Relaxed structures: TiVO4

The Ti and V atoms of TiVO4 were arranged in different patterns on the sites that they share. All patterns used one cell of 24 atoms with 8 of these sites, and the atoms and the lattice relaxed.

TiVO4 (I41md), spin-polarized, relaxed in PBEsol (VASP):
{"group": "I4_1md", "cell": {"a": 6.443, "c": 5.803}, "sites": [["O", "8b", 0, 0.1973, 0.9991], ["O", "8b", 0, 0.2014, 0.488], ["Ti", "4a", 0, 0, 0.763], ["V", "4a", 0, 0, 0.2628]]}

TiVO4 (Pmmm), spin-polarized, relaxed in PBEsol (VASP):
{"group": "Pmmm", "cell": {"a": 5.766, "b": 6.455, "c": 6.457}, "sites": [["O", "2q", 0, 0, 0.1979], ["O", "2r", 0, 0.5, 0.3002], ["O", "2s", 0.5, 0, 0.1994], ["O", "2t", 0.5, 0.5, 0.3068], ["O", "4y", 0.2441, 0.3051, 0], ["O", "4z", 0.2556, 0.1994, 0.5], ["Ti", "1c", 0, 0, 0.5], ["Ti", "1f", 0.5, 0.5, 0], ["Ti", "2i", 0.2501, 0, 0], ["V", "1d", 0.5, 0, 0.5], ["V", "1e", 0, 0.5, 0], ["V", "2l", 0.2463, 0.5, 0.5]]}

TiVO4 (Cmmm), spin-polarized, relaxed in PBEsol (VASP):
{"group": "Cmmm", "cell": {"a": 6.441, "b": 6.501, "c": 2.877}, "sites": [["O", "4h", 0.1998, 0.5, 0.5], ["O", "4i", 0, 0.1935, 0], ["Ti", "2b", 0, 0.5, 0], ["V", "2d", 0, 0, 0.5]]}
